Relaxed structures: CdGeP2

In CdGeP2, one Cd atom in 10 was replaced by Co, Se or Pt. All runs used one cell of 40 atoms, in which the atoms and the lattice relaxed.

CdGeP2 (I-42d), relaxed in SG4 (VASP):
{"group": "I-42d", "cell": {"a": 5.713, "c": 10.785}, "sites": [["Cd", "4a", 0, 0, 0], ["Ge", "4b", 0, 0, 0.5], ["P", "8d", 0.2186, 0.75, 0.625]]}

CdGeP2 (I-42d), relaxed in HISS (our DFT code):
{"group": "I-42d", "cell": {"a": 5.728, "c": 10.776}, "sites": [["Cd", "4a", 0, 0, 0], ["Ge", "4b", 0, 0, 0.5], ["P", "8d", 0.2151, 0.75, 0.625]]}

Co substituting for Cd in CdGeP2 (I-42d), 1 in 10, spin-polarized, relaxed in HSE06 (our DFT code):
{"group": "I-4", "cell": {"a": 12.797, "c": 10.841}, "sites": [["Cd", "2c", 0, 0.5, 0.25], ["Cd", "8g", 0.0983, 0.6983, 0.4992], ["Cd", "8g", 0.0993, 0.1973, 0.7539], ["Co", "2a", 0, 0, 0], ["Ge", "2b", 0, 0, 0.5], ["Ge", "2d", 0, 0.5, 0.75], ["Ge", "8g", 0.0997, 0.1981, 0.2483], ["Ge", "8g", 0.1014, 0.7031, 0.9996], ["P", "8g", 0.0353, 0.3564, 0.8757], ["P", "8g", 0.0391, 0.8459, 0.1158], ["P", "8g", 0.0563, 0.8626, 0.6244], ["P", "8g", 0.066, 0.3432, 0.3731], ["P", "8g", 0.2386, 0.756, 0.8729]]}

Co substituting for Cd in CdGeP2 (I-42d), 1 in 10, spin-polarized, relaxed in PBEsol (our DFT code):
{"group": "I-4", "cell": {"a": 12.632, "c": 10.859}, "sites": [["Cd", "2c", 0, 0.5, 0.25], ["Cd", "8g", 0.0973, 0.6971, 0.4986], ["Cd", "8g", 0.099, 0.1961, 0.7551], ["Co", "2a", 0, 0, 0], ["Ge", "2b", 0, 0, 0.5], ["Ge", "2d", 0, 0.5, 0.75], ["Ge", "8g", 0.098, 0.1965, 0.2472], ["Ge", "8g", 0.1021, 0.7059, 0.9995], ["P", "8g", 0.0363, 0.3551, 0.876], ["P", "8g", 0.0383, 0.8561, 0.1092], ["P", "8g", 0.0553, 0.8604, 0.6239], ["P", "8g", 0.0661, 0.3442, 0.3724], ["P", "8g", 0.2415, 0.7558, 0.8714]]}

Co substituting for Cd in CdGeP2 (I-42d), 1 in 10, spin-polarized, relaxed in r2SCAN (our DFT code):
{"group": "I-4", "cell": {"a": 12.757, "c": 10.847}, "sites": [["Cd", "2c", 0, 0.5, 0.25], ["Cd", "8g", 0.0977, 0.6976, 0.4988], ["Cd", "8g", 0.0991, 0.1967, 0.7545], ["Co", "2a", 0, 0, 0], ["Ge", "2b", 0, 0, 0.5], ["Ge", "2d", 0, 0.5, 0.75], ["Ge", "8g", 0.0993, 0.1973, 0.2479], ["Ge", "8g", 0.1017, 0.7045, 0.9995], ["P", "8g", 0.0353, 0.356, 0.8758], ["P", "8g", 0.0383, 0.85, 0.113], ["P", "8g", 0.0561, 0.862, 0.6239], ["P", "8g", 0.0668, 0.3435, 0.3726], ["P", "8g", 0.2394, 0.7561, 0.8723]]}

Co substituting for Cd in CdGeP2 (I-42d), 1 in 10, spin-polarized, relaxed in r2SCAN+rVV10 (our DFT code):
{"group": "I-4", "cell": {"a": 12.714, "c": 10.805}, "sites": [["Cd", "2c", 0, 0.5, 0.25], ["Cd", "8g", 0.0976, 0.6975, 0.4988], ["Cd", "8g", 0.0992, 0.1966, 0.7546], ["Co", "2a", 0, 0, 0], ["Ge", "2b", 0, 0, 0.5], ["Ge", "2d", 0, 0.5, 0.75], ["Ge", "8g", 0.0992, 0.1973, 0.2479], ["Ge", "8g", 0.1018, 0.7046, 0.9995], ["P", "8g", 0.0353, 0.3559, 0.8758], ["P", "8g", 0.0383, 0.8503, 0.1127], ["P", "8g", 0.056, 0.8618, 0.6239], ["P", "8g", 0.0667, 0.3435, 0.3725], ["P", "8g", 0.2397, 0.756, 0.8722]]}

Co substituting for Cd in CdGeP2 (I-42d), 1 in 10, spin-polarized, relaxed in HISS (our DFT code):
{"group": "I-4", "cell": {"a": 12.732, "c": 10.774}, "sites": [["Cd", "2c", 0, 0.5, 0.25], ["Cd", "8g", 0.0985, 0.6986, 0.4993], ["Cd", "8g", 0.0994, 0.1978, 0.7534], ["Co", "2a", 0, 0, 0], ["Ge", "2b", 0, 0, 0.5], ["Ge", "2d", 0, 0.5, 0.75], ["Ge", "8g", 0.0998, 0.1983, 0.2484], ["Ge", "8g", 0.1012, 0.7026, 0.9997], ["P", "8g", 0.0351, 0.3567, 0.8756], ["P", "8g", 0.0395, 0.8444, 0.1169], ["P", "8g", 0.0565, 0.8631, 0.6245], ["P", "8g", 0.0661, 0.343, 0.3732], ["P", "8g", 0.238, 0.7562, 0.8733]]}

Se substituting for Cd in CdGeP2 (I-42d), 1 in 10, relaxed in HSE06 (our DFT code):
40
Lattice="-8.8162 2.8718 -5.3291 2.9011 8.6188 -5.2655 -2.9244 -8.6885 -5.3929" pbc="T T T"
Ge -5.805 2.71 -13.378
Cd -8.952 -0.005 -13.349
P -7.454 -1.624 -12.037
P -4.394 1.525 -11.97
P -7.124 4.04 -11.968
Ge -8.786 -2.978 -10.713
Cd -5.925 -0.077 -10.668
Ge -3.003 2.791 -10.566
Cd -0.123 0.033 -10.548
Cd -5.876 5.855 -10.54
P -7.488 -4.433 -9.436
P -7.577 1.458 -9.388
P -4.318 -1.572 -9.345
P -4.254 4.326 -9.293
P -4.286 10.069 -9.266
P -9.941 -1.535 -9.227
P -1.831 1.359 -9.175
Se 0.593 2.511 -8.146
Cd -5.926 -3.01 -7.989
Ge -3.103 -0.121 -7.988
Cd -5.926 2.882 -7.986
Ge -8.781 0.076 -7.922
Ge -3.041 5.795 -7.91
P -1.45 4.534 -6.866
P -7.305 -1.226 -6.69
P -4.455 1.239 -6.663
P -4.418 -4.59 -6.629
P -1.577 -1.299 -6.606
P -7.395 4.504 -6.621
P 1.428 7.022 -6.555
Cd -2.855 2.915 -5.503
Ge -0.081 0.025 -5.375
Ge -0.141 5.736 -5.364
Ge -5.896 0.026 -5.321
Cd -3.008 -3.003 -5.176
P -4.661 -1.416 -3.988
P -1.292 1.481 -4.022
P 1.166 4.35 -3.992
Cd -2.921 -0.019 -2.7
Ge -0.032 2.89 -2.628

Se substituting for Cd in CdGeP2 (I-42d), 1 in 10, relaxed in PBEsol (our DFT code):
40
Lattice="-8.7122 2.8601 -5.3107 2.8797 8.5848 -5.268 -2.8906 -8.6406 -5.3661" pbc="T T T"
Cd -8.847 0.005 -13.307
Ge -5.712 2.7 -13.333
P -7.37 -1.573 -11.983
P -4.309 1.502 -11.92
P -7.058 4.019 -11.937
Ge -8.694 -2.934 -10.65
Cd -5.849 -0.055 -10.632
Cd -5.82 5.829 -10.561
Cd -0.072 0.029 -10.54
Ge -2.939 2.809 -10.528
P -7.378 -4.405 -9.399
P -7.444 1.475 -9.351
P -4.285 -1.56 -9.325
P -4.221 4.332 -9.283
P -9.859 -1.483 -9.193
P -1.764 1.327 -9.159
P -4.243 10.016 -9.24
Se 0.511 2.465 -8.162
Cd -5.856 -2.99 -7.956
Cd -5.839 2.895 -7.964
Ge -3.068 -0.124 -7.946
Ge -8.668 0.094 -7.906
Ge -3.007 5.79 -7.889
P -1.405 4.488 -6.897
P -7.216 -1.237 -6.673
P -4.356 -4.53 -6.601
P -1.561 -1.319 -6.576
P -4.397 1.271 -6.64
P -7.299 4.474 -6.603
P 1.433 7.02 -6.544
Cd -2.809 2.929 -5.496
Ge -0.077 0.023 -5.353
Ge -0.128 5.709 -5.374
Ge -5.821 0.027 -5.301
Cd -2.96 -2.978 -5.146
P -4.58 -1.405 -3.963
P -1.307 1.484 -4.016
P 1.182 4.332 -3.997
Cd -2.871 -0.018 -2.686
Ge -0.027 2.878 -2.63

Se substituting for Cd in CdGeP2 (I-42d), 1 in 10, relaxed in r2SCAN (our DFT code):
40
Lattice="-8.8089 2.878 -5.317 2.9013 8.6303 -5.2617 -2.919 -8.6963 -5.3795" pbc="T T T"
Ge -5.791 2.715 -13.35
Cd -8.945 0.002 -13.325
P -7.447 -1.613 -12.012
P -4.378 1.527 -11.944
P -7.12 4.039 -11.941
Ge -8.776 -2.97 -10.687
Cd -5.915 -0.069 -10.645
Cd -0.103 0.031 -10.54
Ge -2.989 2.804 -10.543
Cd -5.873 5.864 -10.53
P -7.477 -4.434 -9.415
P -7.562 1.466 -9.366
P -4.312 -1.571 -9.327
P -4.248 4.339 -9.28
P -9.939 -1.523 -9.212
P -1.821 1.346 -9.169
P -4.28 10.081 -9.249
Se 0.573 2.504 -8.134
Cd -5.919 -3.011 -7.968
Ge -3.099 -0.119 -7.965
Cd -5.915 2.894 -7.973
Ge -8.772 0.08 -7.91
Ge -3.039 5.814 -7.898
P -1.453 4.547 -6.857
P -7.299 -1.227 -6.678
P -4.407 -4.589 -6.613
P -1.574 -1.304 -6.59
P -4.45 1.249 -6.649
P -7.384 4.513 -6.612
P 1.434 7.034 -6.549
Cd -2.851 2.926 -5.493
Ge -0.078 0.023 -5.361
Ge -0.137 5.746 -5.36
Ge -5.891 0.029 -5.311
Cd -3 -3.002 -5.161
P -4.653 -1.413 -3.979
P -1.294 1.484 -4.017
P 1.168 4.355 -3.992
Cd -2.914 -0.017 -2.693
Ge -0.031 2.893 -2.627

Se substituting for Cd in CdGeP2 (I-42d), 1 in 10, relaxed in r2SCAN+rVV10 (our DFT code):
40
Lattice="-8.785 2.8715 -5.2853 2.8932 8.6078 -5.2315 -2.9123 -8.6683 -5.3408" pbc="T T T"
Ge -5.768 2.708 -13.267
Cd -8.93 0.012 -13.243
P -7.435 -1.596 -11.934
P -4.36 1.522 -11.865
P -7.094 4.027 -11.861
Ge -8.754 -2.957 -10.615
Cd -5.9 -0.064 -10.578
Cd -0.11 0.045 -10.459
Ge -2.978 2.799 -10.468
Cd -5.859 5.856 -10.468
P -7.451 -4.424 -9.362
P -4.309 -1.572 -9.274
P -7.538 1.471 -9.312
P -4.241 4.334 -9.225
P -4.275 10.058 -9.192
P -9.91 -1.51 -9.147
P -1.815 1.352 -9.083
Se 0.571 2.508 -8.069
Cd -5.906 -3.007 -7.913
Ge -3.099 -0.128 -7.913
Ge -8.743 0.091 -7.86
Cd -5.9 2.891 -7.925
Ge -3.037 5.806 -7.851
P -1.44 4.531 -6.846
P -4.395 -4.571 -6.563
P -7.277 -1.222 -6.639
P -4.442 1.248 -6.61
P -7.367 4.5 -6.57
P -1.58 -1.304 -6.538
P 1.434 7.024 -6.505
Cd -2.833 2.92 -5.479
Ge -5.879 0.034 -5.277
Ge -0.079 0.026 -5.333
Ge -0.137 5.727 -5.342
Cd -2.992 -2.999 -5.109
P -4.643 -1.403 -3.954
P -1.293 1.485 -3.997
P 1.163 4.344 -3.972
Cd -2.901 -0.018 -2.683
Ge -0.031 2.886 -2.611

Se substituting for Cd in CdGeP2 (I-42d), 1 in 10, relaxed in HISS (our DFT code):
40
Lattice="-8.7734 2.8525 -5.301 2.885 8.5623 -5.2336 -2.9115 -8.6324 -5.3632" pbc="T T T"
Cd -8.91 -0.008 -13.277
Ge -5.781 2.693 -13.304
P -7.418 -1.619 -11.973
P -4.38 1.521 -11.906
P -7.089 4.016 -11.905
Ge -8.742 -2.961 -10.658
Cd -5.897 -0.078 -10.609
Cd -0.132 0.03 -10.485
Ge -2.994 2.769 -10.506
Cd -5.846 5.81 -10.474
P -7.458 -4.404 -9.384
P -4.296 -1.564 -9.292
P -7.547 1.447 -9.338
P -9.884 -1.53 -9.176
P -4.229 4.295 -9.237
P -4.262 10.004 -9.213
P -1.839 1.346 -9.129
Se 0.606 2.513 -8.085
Cd -5.898 -2.991 -7.944
Ge -3.093 -0.12 -7.946
Ge -8.738 0.072 -7.88
Cd -5.901 2.862 -7.939
Ge -3.025 5.757 -7.869
P -1.459 4.514 -6.809
P -7.273 -1.215 -6.651
P -4.399 -4.566 -6.591
P -1.569 -1.283 -6.573
P -4.438 1.223 -6.627
P -7.362 4.48 -6.582
P 1.418 6.97 -6.522
Cd -2.847 2.886 -5.466
Ge -5.87 0.024 -5.292
Ge -0.079 0.027 -5.349
Ge -0.14 5.699 -5.332
Cd -2.99 -2.982 -5.153
P -4.642 -1.407 -3.97
P -1.278 1.47 -4
P 1.155 4.319 -3.969
Cd -2.909 -0.016 -2.687
Ge -0.034 2.871 -2.612

Pt substituting for Cd in CdGeP2 (I-42d), 1 in 10, relaxed in HSE06 (our DFT code):
{"group": "I-4", "cell": {"a": 12.892, "c": 10.644}, "sites": [["Cd", "2c", 0, 0.5, 0.25], ["Cd", "8g", 0.0978, 0.1948, 0.7606], ["Cd", "8g", 0.1, 0.7016, 0.5017], ["Ge", "2b", 0, 0, 0.5], ["Ge", "2d", 0, 0.5, 0.75], ["Ge", "8g", 0.0981, 0.197, 0.2403], ["Ge", "8g", 0.1045, 0.6958, 0.9986], ["P", "8g", 0.0351, 0.3582, 0.8768], ["P", "8g", 0.0419, 0.8434, 0.101], ["P", "8g", 0.0565, 0.8647, 0.6287], ["P", "8g", 0.0614, 0.3398, 0.3698], ["P", "8g", 0.2396, 0.7527, 0.871], ["Pt", "2a", 0, 0, 0]]}

Pt substituting for Cd in CdGeP2 (I-42d), 1 in 10, relaxed in PBEsol (our DFT code):
{"group": "I-4", "cell": {"a": 12.786, "c": 10.664}, "sites": [["Cd", "2c", 0, 0.5, 0.25], ["Cd", "8g", 0.098, 0.195, 0.7592], ["Cd", "8g", 0.1005, 0.7016, 0.5022], ["Ge", "2b", 0, 0, 0.5], ["Ge", "2d", 0, 0.5, 0.75], ["Ge", "8g", 0.0974, 0.1973, 0.2408], ["Ge", "8g", 0.1045, 0.6958, 0.9991], ["P", "8g", 0.0367, 0.357, 0.8766], ["P", "8g", 0.0433, 0.8453, 0.1022], ["P", "8g", 0.056, 0.8632, 0.6285], ["P", "8g", 0.0591, 0.3407, 0.3704], ["P", "8g", 0.2411, 0.7524, 0.871], ["Pt", "2a", 0, 0, 0]]}

Pt substituting for Cd in CdGeP2 (I-42d), 1 in 10, relaxed in r2SCAN (our DFT code):
{"group": "I-4", "cell": {"a": 12.885, "c": 10.652}, "sites": [["Cd", "2c", 0, 0.5, 0.25], ["Cd", "8g", 0.0979, 0.1951, 0.7596], ["Cd", "8g", 0.1001, 0.7013, 0.5018], ["Ge", "2b", 0, 0, 0.5], ["Ge", "2d", 0, 0.5, 0.75], ["Ge", "8g", 0.098, 0.1971, 0.2409], ["Ge", "8g", 0.1042, 0.6963, 0.9989], ["P", "8g", 0.0352, 0.3579, 0.8767], ["P", "8g", 0.0422, 0.8442, 0.1019], ["P", "8g", 0.0565, 0.8644, 0.6283], ["P", "8g", 0.0612, 0.3401, 0.3701], ["P", "8g", 0.2396, 0.753, 0.8711], ["Pt", "2a", 0, 0, 0]]}

Pt substituting for Cd in CdGeP2 (I-42d), 1 in 10, relaxed in SG4 (VASP):
{"group": "I-4", "cell": {"a": 12.786, "c": 10.596}, "sites": [["Cd", "2c", 0, 0.5, 0.25], ["Cd", "8g", 0.0978, 0.1947, 0.7601], ["Cd", "8g", 0.1006, 0.7016, 0.5024], ["Ge", "2b", 0, 0, 0.5], ["Ge", "2d", 0, 0.5, 0.75], ["Ge", "8g", 0.0973, 0.197, 0.2401], ["Ge", "8g", 0.1048, 0.6955, 0.9992], ["P", "8g", 0.0359, 0.3574, 0.8769], ["P", "8g", 0.0428, 0.8446, 0.1013], ["P", "8g", 0.0563, 0.8639, 0.6287], ["P", "8g", 0.0596, 0.34, 0.3699], ["P", "8g", 0.2405, 0.7524, 0.8706], ["Pt", "2a", 0, 0, 0]]}

Pt substituting for Cd in CdGeP2 (I-42d), 1 in 10, relaxed in r2SCAN+rVV10 (our DFT code):
{"group": "I-4", "cell": {"a": 12.845, "c": 10.601}, "sites": [["Cd", "2c", 0, 0.5, 0.25], ["Cd", "8g", 0.098, 0.1949, 0.76], ["Cd", "8g", 0.1003, 0.7015, 0.5022], ["Ge", "2b", 0, 0, 0.5], ["Ge", "2d", 0, 0.5, 0.75], ["Ge", "8g", 0.0978, 0.1971, 0.2405], ["Ge", "8g", 0.1045, 0.6958, 0.999], ["P", "8g", 0.0353, 0.3578, 0.8767], ["P", "8g", 0.0423, 0.844, 0.1016], ["P", "8g", 0.0564, 0.8644, 0.6286], ["P", "8g", 0.0606, 0.34, 0.37], ["P", "8g", 0.2399, 0.7528, 0.871], ["Pt", "2a", 0, 0, 0]]}

Pt substituting for Cd in CdGeP2 (I-42d), 1 in 10, relaxed in HISS (our DFT code):
{"group": "I-4", "cell": {"a": 12.823, "c": 10.571}, "sites": [["Cd", "2c", 0, 0.5, 0.25], ["Cd", "8g", 0.0981, 0.1948, 0.761], ["Cd", "8g", 0.1001, 0.7019, 0.5019], ["Ge", "2b", 0, 0, 0.5], ["Ge", "2d", 0, 0.5, 0.75], ["Ge", "8g", 0.0981, 0.1971, 0.24], ["Ge", "8g", 0.1045, 0.6952, 0.9983], ["P", "8g", 0.0349, 0.3585, 0.8768], ["P", "8g", 0.0418, 0.8421, 0.1008], ["P", "8g", 0.0565, 0.8652, 0.629], ["P", "8g", 0.0615, 0.3396, 0.3698], ["P", "8g", 0.2393, 0.7527, 0.871], ["Pt", "2a", 0, 0, 0]]}
